Relaxed structures: MgRhCuZn

In MgRhCuZn, every Rh atom was replaced by Co, Ru or Ir. Each began in the structure of MgRhCuZn, and the atoms and the lattice relaxed within its symmetry.

MgRhCuZn (Pmmm), relaxed in r2SCAN (VASP):
{"group": "Pmmm", "cell": {"a": 3.53, "b": 3.934, "c": 3.948}, "sites": [["Cu", "1f", 0.5, 0.5, 0], ["Mg", "1a", 0, 0, 0], ["Rh", "1d", 0.5, 0, 0.5], ["Zn", "1g", 0, 0.5, 0.5]]}

MgRhCuZn (Pmmm), relaxed in PBEsol (Quantum ESPRESSO):
{"group": "Pmmm", "cell": {"a": 3.548, "b": 3.88, "c": 3.923}, "sites": [["Cu", "1f", 0.5, 0.5, 0], ["Mg", "1a", 0, 0, 0], ["Rh", "1d", 0.5, 0, 0.5], ["Zn", "1g", 0, 0.5, 0.5]]}

MgRhCuZn (Pmmm), relaxed in optPBE-vdW (VASP):
{"group": "Pmmm", "cell": {"a": 3.608, "b": 3.967, "c": 3.996}, "sites": [["Cu", "1f", 0.5, 0.5, 0], ["Mg", "1a", 0, 0, 0], ["Rh", "1d", 0.5, 0, 0.5], ["Zn", "1g", 0, 0.5, 0.5]]}

MgCoCuZn (Pmmm), relaxed in PBEsol (Quantum ESPRESSO):
{"group": "Pmmm", "cell": {"a": 3.462, "b": 3.772, "c": 3.858}, "sites": [["Co", "1d", 0.5, 0, 0.5], ["Cu", "1f", 0.5, 0.5, 0], ["Mg", "1a", 0, 0, 0], ["Zn", "1g", 0, 0.5, 0.5]]}

MgCoCuZn (Pmmm), relaxed in optPBE-vdW (VASP):
{"group": "Pmmm", "cell": {"a": 3.528, "b": 3.852, "c": 3.943}, "sites": [["Co", "1d", 0.5, 0, 0.5], ["Cu", "1f", 0.5, 0.5, 0], ["Mg", "1a", 0, 0, 0], ["Zn", "1g", 0, 0.5, 0.5]]}

MgRuCuZn (Pmmm), relaxed in PBEsol (Quantum ESPRESSO):
{"group": "Pmmm", "cell": {"a": 3.395, "b": 3.944, "c": 4.034}, "sites": [["Cu", "1f", 0.5, 0.5, 0], ["Mg", "1a", 0, 0, 0], ["Ru", "1d", 0.5, 0, 0.5], ["Zn", "1g", 0, 0.5, 0.5]]}

MgRuCuZn (Pmmm), relaxed in optPBE-vdW (VASP):
{"group": "Pmmm", "cell": {"a": 3.444, "b": 4.031, "c": 4.113}, "sites": [["Cu", "1f", 0.5, 0.5, 0], ["Mg", "1a", 0, 0, 0], ["Ru", "1d", 0.5, 0, 0.5], ["Zn", "1g", 0, 0.5, 0.5]]}

MgIrCuZn (Pmmm), relaxed in PBEsol (Quantum ESPRESSO):
{"group": "Pmmm", "cell": {"a": 3.634, "b": 3.805, "c": 3.93}, "sites": [["Cu", "1f", 0.5, 0.5, 0], ["Ir", "1d", 0.5, 0, 0.5], ["Mg", "1a", 0, 0, 0], ["Zn", "1g", 0, 0.5, 0.5]]}

MgIrCuZn (Pmmm), relaxed in optPBE-vdW (VASP):
{"group": "Pmmm", "cell": {"a": 3.683, "b": 3.904, "c": 3.997}, "sites": [["Cu", "1f", 0.5, 0.5, 0], ["Ir", "1d", 0.5, 0, 0.5], ["Mg", "1a", 0, 0, 0], ["Zn", "1g", 0, 0.5, 0.5]]}

MgCoCuZn (Pmmm), held on the lattice of MgRhCuZn, spin-polarized, relaxed in r2SCAN (VASP):
{"group": "Pmmm", "cell": {"a": 3.53, "b": 3.934, "c": 3.948}, "sites": [["Co", "1d", 0.5, 0, 0.5], ["Cu", "1f", 0.5, 0.5, 0], ["Mg", "1a", 0, 0, 0], ["Zn", "1g", 0, 0.5, 0.5]]}

MgCoCuZn (Pmmm), held on the lattice of MgRhCuZn, spin-polarized, relaxed in PBEsol (Quantum ESPRESSO):
{"group": "Pmmm", "cell": {"a": 3.548, "b": 3.88, "c": 3.923}, "sites": [["Co", "1d", 0.5, 0, 0.5], ["Cu", "1f", 0.5, 0.5, 0], ["Mg", "1a", 0, 0, 0], ["Zn", "1g", 0, 0.5, 0.5]]}

MgCoCuZn (Pmmm), held on the lattice of MgRhCuZn, spin-polarized, relaxed in optPBE-vdW (VASP) (doubtful):
{"group": "Pmmm", "cell": {"a": 3.609, "b": 3.967, "c": 3.997}, "sites": [["Co", "1d", 0.5, 0, 0.5], ["Cu", "1f", 0.5, 0.5, 0], ["Mg", "1a", 0, 0, 0], ["Zn", "1g", 0, 0.5, 0.5]]}
